Crystal record: Sn2Cd2PbSeTe4 (Cmmm)

This crystal was modelled from Sn2Ge3SeTe4 (I4/mmm; itself made from Ge5SeTe4 by substitution) by replacing Ge by Pb, then replacing 66.7% of the Pb by Cd in an ordered pattern.

Structure relaxed by r2SCAN in the program VASP. Also run on that structure: all-electron LDA (FLEUR). Relaxed separately: PBEsol (VASP) and the machine-learned potential PET-OMAD-S.

Computing times, on virtual CPUs of a shared AMD EPYC server
Method | k-points | One run
r2SCAN (VASP) | 5×5×5 | not given
r2SCAN (GPAW) | 5×5×5 | 94 min on 8 CPUs
PBEsol (VASP) | 5×5×5 | not given
LDA (FLEUR) | 5×5×5 | not given
mBEEF (VASP) | 5×5×5 | not given
TPSS (VASP) | 5×5×5 | not given
HSE06 (VASP) | 3×3×3 | not given
PET-OMAD-S | n/a | under 1 s on 1 CPU
One run is the wall time to compute the 20-atom cell from scratch, at fixed geometry with those k-points, plus any analysis of its bands, orbitals and charges, which differs between methods.

A machine-learned potential finds that this structure, once disturbed, distorts and gains at least 17 meV per atom. The density of states is a broadened average over interpolated bands, and can be 20% or more from the value at the Fermi level itself.

The crystal is orthorhombic, Cmmm (No. 65), with a = 6.282 Å, b = 30.739 Å, c = 6.282 Å. Its sites are Pb 4j (0, 0.2977, 1/2); Cd 4i (0, 0.2009, 0), 2a (0, 0, 0), 2c (0, 1/2, 1/2); Se 2b (0, 1/2, 0), 2d (0, 0, 1/2); Sn 4j (0, 0.0917, 1/2), 4i (0, 0.4075, 0); Te 4j (0, 0.4070, 1/2), 4i (0, 0.0954, 0), 4i (0, 0.2997, 0), 4j (0, 0.1951, 1/2).

Property | r2SCAN | PBEsol | PET-OMAD-S | LDA
Formation energy (eV/atom) | −0.379 | −0.304 | −0.307 | n/a
Volume per atom (Å³) | 30.33 | 29.12 | 29.02 | n/a
Bulk modulus (GPa) | n/a | n/a | 45 | n/a
Density of states within 0.4 eV of E_F (states/eV per atom) | 0.14 | 0.18 | n/a | 0.20

It has no band gap in r2SCAN.

At 0 K, PET-OMAD-S finds it unstable, with imaginary vibration at the zone centre (down to 60i cm⁻¹).